Relaxed structures: LiLuO2

Biaxial strain was applied to LiLuO2 in the (110) plane. Positive strain is tensile. The atoms and the rest of the lattice relaxed, so that the only stress is the imposed one.

LiLuO2 (I41/amd), relaxed in HSE06 (VASP):
{"group": "I4_1/amd", "origin": 2, "cell": {"a": 4.359, "c": 10.159}, "sites": [["Li", "4b", 0, 0.25, 0.375], ["Lu", "4a", 0, 0.25, 0.875], ["O", "8e", 0, 0.25, 0.0978]]}

LiLuO2 (I41/amd), relaxed in AM05 (SIESTA):
{"group": "I4_1/amd", "origin": 2, "cell": {"a": 4.37, "c": 9.896}, "sites": [["Li", "4a", 0, 0.25, 0.875], ["Lu", "4b", 0, 0.25, 0.375], ["O", "8e", 0, 0.25, 0.1485]]}

LiLuO2 (I41/amd), -0.75% biaxial strain in the (110) plane, relaxed in HSE06 (VASP):
{"group": "Fddd", "origin": 2, "cell": {"a": 6.119, "b": 6.195, "c": 10.09}, "sites": [["Li", "8a", 0.125, 0.125, 0.125], ["Lu", "8b", 0.125, 0.125, 0.625], ["O", "16g", 0.125, 0.125, 0.4012]]}

LiLuO2 (I41/amd), -0.75% biaxial strain in the (110) plane, relaxed in PBEsol (VASP):
{"group": "Fddd", "origin": 2, "cell": {"a": 6.11, "b": 6.186, "c": 9.836}, "sites": [["Li", "8a", 0.125, 0.125, 0.125], ["Lu", "8b", 0.125, 0.125, 0.625], ["O", "16g", 0.125, 0.125, 0.3978]]}

LiLuO2 (I41/amd), -0.75% biaxial strain in the (110) plane, relaxed in r2SCAN (VASP):
{"group": "Fddd", "origin": 2, "cell": {"a": 6.133, "b": 6.209, "c": 9.881}, "sites": [["Li", "8a", 0.125, 0.125, 0.125], ["Lu", "8b", 0.125, 0.125, 0.625], ["O", "16g", 0.125, 0.125, 0.3975]]}

LiLuO2 (I41/amd), -0.75% biaxial strain in the (110) plane, relaxed in AM05 (SIESTA):
{"group": "Fddd", "origin": 2, "cell": {"a": 6.134, "b": 6.208, "c": 9.821}, "sites": [["Li", "8a", 0.125, 0.125, 0.125], ["Lu", "8b", 0.125, 0.125, 0.625], ["O", "16g", 0.125, 0.125, 0.3973]]}

LiLuO2 (I41/amd), +0.75% biaxial strain in the (110) plane, relaxed in HSE06 (VASP):
{"group": "Fddd", "origin": 2, "cell": {"a": 6.137, "b": 6.212, "c": 10.243}, "sites": [["Li", "8b", 0.125, 0.125, 0.625], ["Lu", "8a", 0.125, 0.125, 0.125], ["O", "16g", 0.125, 0.125, 0.3466]]}

LiLuO2 (I41/amd), +0.75% biaxial strain in the (110) plane, relaxed in PBEsol (VASP):
{"group": "Fddd", "origin": 2, "cell": {"a": 6.128, "b": 6.202, "c": 9.985}, "sites": [["Li", "8b", 0.125, 0.125, 0.625], ["Lu", "8a", 0.125, 0.125, 0.125], ["O", "16g", 0.125, 0.125, 0.3499]]}

LiLuO2 (I41/amd), +0.75% biaxial strain in the (110) plane, relaxed in r2SCAN (VASP):
{"group": "Fddd", "origin": 2, "cell": {"a": 6.152, "b": 6.226, "c": 10.031}, "sites": [["Li", "8b", 0.125, 0.125, 0.625], ["Lu", "8a", 0.125, 0.125, 0.125], ["O", "16g", 0.125, 0.125, 0.3501]]}

LiLuO2 (I41/amd), +0.75% biaxial strain in the (110) plane, relaxed in AM05 (SIESTA):
{"group": "Fddd", "origin": 2, "cell": {"a": 6.153, "b": 6.227, "c": 9.969}, "sites": [["Li", "8b", 0.125, 0.125, 0.625], ["Lu", "8a", 0.125, 0.125, 0.125], ["O", "16g", 0.125, 0.125, 0.3503]]}

LiLuO2 (I41/amd), +1.5% biaxial strain in the (110) plane, relaxed in HSE06 (VASP):
{"group": "Fddd", "origin": 2, "cell": {"a": 6.108, "b": 6.258, "c": 10.319}, "sites": [["Li", "8b", 0.125, 0.125, 0.625], ["Lu", "8a", 0.125, 0.125, 0.125], ["O", "16g", 0.125, 0.125, 0.3456]]}

LiLuO2 (I41/amd), +1.5% biaxial strain in the (110) plane, relaxed in PBEsol (VASP):
{"group": "Fddd", "origin": 2, "cell": {"a": 6.1, "b": 6.249, "c": 10.059}, "sites": [["Li", "8b", 0.125, 0.125, 0.625], ["Lu", "8a", 0.125, 0.125, 0.125], ["O", "16g", 0.125, 0.125, 0.3487]]}

LiLuO2 (I41/amd), +1.5% biaxial strain in the (110) plane, relaxed in r2SCAN (VASP):
{"group": "Fddd", "origin": 2, "cell": {"a": 6.125, "b": 6.272, "c": 10.105}, "sites": [["Li", "8b", 0.125, 0.125, 0.625], ["Lu", "8a", 0.125, 0.125, 0.125], ["O", "16g", 0.125, 0.125, 0.3489]]}

LiLuO2 (I41/amd), +1.5% biaxial strain in the (110) plane, relaxed in AM05 (SIESTA):
{"group": "Fddd", "origin": 2, "cell": {"a": 6.127, "b": 6.274, "c": 10.043}, "sites": [["Li", "8b", 0.125, 0.125, 0.625], ["Lu", "8a", 0.125, 0.125, 0.125], ["O", "16g", 0.125, 0.125, 0.3492]]}

LiLuO2 (I41/amd), +1.5% biaxial strain in the (110) plane, other dimensions held, relaxed in HSE06 (VASP):
{"group": "Fddd", "origin": 2, "cell": {"a": 6.165, "b": 6.258, "c": 10.319}, "sites": [["Li", "8b", 0.125, 0.125, 0.625], ["Lu", "8a", 0.125, 0.125, 0.125], ["O", "16g", 0.125, 0.125, 0.3457]]}

LiLuO2 (I41/amd), +1.5% biaxial strain in the (110) plane, other dimensions held, relaxed in PBEsol (VASP):
{"group": "Fddd", "origin": 2, "cell": {"a": 6.156, "b": 6.249, "c": 10.059}, "sites": [["Li", "8b", 0.125, 0.125, 0.625], ["Lu", "8a", 0.125, 0.125, 0.125], ["O", "16g", 0.125, 0.125, 0.3488]]}

LiLuO2 (I41/amd), +1.5% biaxial strain in the (110) plane, other dimensions held, relaxed in r2SCAN (VASP):
{"group": "Fddd", "origin": 2, "cell": {"a": 6.18, "b": 6.272, "c": 10.105}, "sites": [["Li", "8b", 0.125, 0.125, 0.625], ["Lu", "8a", 0.125, 0.125, 0.125], ["O", "16g", 0.125, 0.125, 0.349]]}

LiLuO2 (I41/amd), +1.5% biaxial strain in the (110) plane, other dimensions held, relaxed in AM05 (SIESTA):
{"group": "Fddd", "origin": 2, "cell": {"a": 6.181, "b": 6.274, "c": 10.043}, "sites": [["Li", "8b", 0.125, 0.125, 0.625], ["Lu", "8a", 0.125, 0.125, 0.125], ["O", "16g", 0.125, 0.125, 0.3492]]}
